Relaxed structures: Sc2Al3BN6

In Sc2Al3BN6, every Sc atom was replaced by Ga or Y. Each began in the structure of Sc2Al3BN6, and the atoms and the lattice relaxed within its symmetry.

Y2Al3BN6 (P3m1), held on the lattice of Sc2Al3BN6, relaxed in PBE (VASP):
{"group": "P3m1", "cell": {"a": 3.192, "c": 15.278}, "sites": [["Al", "1b", "1/3", "2/3", 0.0129], ["Al", "1b", "1/3", "2/3", 0.3196], ["Al", "1c", "2/3", "1/3", 0.1662], ["B", "1b", "1/3", "2/3", 0.6748], ["N", "1b", "1/3", "2/3", 0.1334], ["N", "1b", "1/3", "2/3", 0.439], ["N", "1b", "1/3", "2/3", 0.7687], ["N", "1c", "2/3", "1/3", 0.2869], ["N", "1c", "2/3", "1/3", 0.6487], ["N", "1c", "2/3", "1/3", 0.9775], ["Y", "1c", "2/3", "1/3", 0.5025], ["Y", "1c", "2/3", "1/3", 0.8299]]}
